Tetragonal La2RhZnC from first principles

This crystal was modelled from La2RhAuC (P4/mmm) by replacing Au by Zn.

How was it computed?
r2SCAN: meta-GGA DFT (our DFT code), gave the structure
HSE06: hybrid DFT (our DFT code), relaxed for itself

Computing times, on virtual CPUs of a shared AMD EPYC server
Method | k-points | One run
r2SCAN (our DFT code) | 7×7×9 | 34 s on 1 CPU
r2SCAN+D3(BJ)+SOC (our DFT code) | 7×7×9 | 53 s on 1 CPU
HSE06 (our DFT code) | 6×6×7 | 42 s on 2 CPUs
HSE12+SOC (our DFT code) | 6×6×7 | 1.9 min on 8 CPUs
PBEsol+DMFT (w2dynamics) | 10×8×8 | not given
One run is the wall time to compute the 5-atom cell from scratch, at fixed geometry with those k-points, plus any analysis of its bands, orbitals and charges, which differs between methods. DMFT's k-points and times are for primitive cells, which can have fewer atoms, and one run covers its bands and all the iterations of its loop.

The formation energy's elemental references include diamond-cubic C. The plasma energy is the unscreened one, from the bands' slopes on the Fermi surface, which was sampled on a fine grid of its own, and not on the k-mesh. It is not the plasmon's energy, which is shifted by transitions between bands. Among metals that have been measured, Drude fits to optical data mostly come within 10% of such values for simple and noble metals. They are up to about 40% lower for transition metals and their compounds, and lower still for strongly correlated ones. The mean over directions is a root mean square. The product ρλ of resistivity and mean free path follows from the Fermi surface alone, which was sampled on a fine grid of its own, and not on the k-mesh. It assumes one mean free path λ for all electrons, and gives neither ρ nor λ by itself. The smaller it is, the less resistivity a thin film's or wire's surfaces add. As a guide to real films it is rough: among metals that have been measured, fits to resistivity against thickness match it for some, and are larger for most, at times tenfold. The mean over directions is a harmonic one, and can be far from the value in any one direction: here the values in the basal plane and along c differ by a factor of up to 1.5. HSE06 tends to make a metal's bands too wide and its moments too large, so a GGA is often nearer to measurement.

Where are the atoms?
data_La2RhZnC
_symmetry_space_group_name_H-M 'P4/mmm'
_symmetry_Int_Tables_number 123
_cell_length_a 5.361
_cell_length_b 5.361
_cell_length_c 3.869
_cell_angle_alpha 90
_cell_angle_beta 90
_cell_angle_gamma 90
loop_
_atom_site_label
_atom_site_fract_x
_atom_site_fract_y
_atom_site_fract_z
C1 0 0 0.5
Rh1 0 0 0
La1 0 0.5 0.5
Zn1 0.5 0.5 0

What does the calculation predict?
Property | r2SCAN | HSE06
Formation energy (eV/atom) | −0.428 | −0.438
Volume per atom (Å³) | 22.24 | 22.19
Drude plasma energy (mean over directions), in eV | 4.38 | n/a
Resistivity times mean free path, ρλ (mean over directions), in 10⁻¹⁶ Ω m² | 13.8 | n/a

It has no band gap in r2SCAN. It has none in HSE06 or HSE12+SOC either. Local-orbital PBEsol in the program SIESTA disagrees on the formation energy, giving −0.285 eV/atom. VdW-DF2 in the program VASP disagrees on the volume per atom, giving 24.06 Å³. LDA in the program GPAW has no result, as it didn't converge within the allowed steps. Dynamical mean-field theory (PBEsol+DMFT in w2dynamics; U = 4.5 eV and J = 0.67 eV on Rh d; no 4f states) describes the paramagnet at 600 K. Such results depend on U and J. The paramagnet is a Fermi liquid. It has a mass enhancement of 1.0 and no large unscreened d moment.

What is known of its stability?
At 0 K, PBEsol in our DFT code finds an imaginary vibration in a supercell of 80 atoms, which may only come from too few k-points, though vdW-DF2 in the program VASP finds no imaginary vibration at the zone centre.